Crystal record: AgAuGa2Se4 (I-4)

The starting structure is a calculated one from the Open Quantum Materials Database.

Method
The geometry is from PBEsol (our DFT code, 420 eV cutoff) under symmetry constraints. Values from the machine-learned potential PET-OMat-S+D3(BJ), r2SCAN (VASP) and r2SCAN-L (VASP) follow a separate relaxation.

Computing times, on virtual CPUs of a shared AMD EPYC server
Method | k-points | One run
PBEsol (our DFT code) | 6×6×6 | 64 s on 1 CPU
r2SCAN (VASP) | 6×6×6 | not given
r2SCAN-L (VASP) | 6×6×6 | not given
HSE06 (our DFT code) | 2×2×2 | 38 s on 1 CPU
HSE06 (VASP) | 2×2×2 | not given
PET-OMat-S+D3(BJ) | n/a | under 1 s on 1 CPU
One run is the wall time to compute the 8-atom cell from scratch, at fixed geometry with those k-points, plus any analysis of its bands, orbitals and charges, which differs between methods. Semilocal runs correct the energies, forces and stresses of HSE06 (our DFT code) and HSE06 (VASP) for a coarse k-mesh, and a single run's time leaves them out.

r2SCAN-L is an orbital-free form of r2SCAN, which takes the density's Laplacian in place of the kinetic energy density.

Structure
data_AgAuGa2Se4
_symmetry_space_group_name_H-M 'I-4'
_symmetry_Int_Tables_number 82
_cell_length_a 5.882
_cell_length_b 5.882
_cell_length_c 11.196
_cell_angle_alpha 90
_cell_angle_beta 90
_cell_angle_gamma 90
loop_
_atom_site_label
_atom_site_fract_x
_atom_site_fract_y
_atom_site_fract_z
Ga1 0 0 0.5
Ga2 0.5 0 0.25
Se1 0.2719 0.2513 0.1256
Ag1 0 0 0
Au1 0 0.5 0.25

Ga has 4 Se at 2.43 Å; Ag has 4 Se at 2.59 Å; Au has 4 Se at 2.58 Å.

Properties
Formation energy (eV/atom): PBEsol gives −0.350, PET-OMat-S+D3(BJ) gives −0.336, r2SCAN gives −0.461, r2SCAN-L gives −0.423

Stability
At 0 K, PBEsol finds a vibration that is very soft or unstable.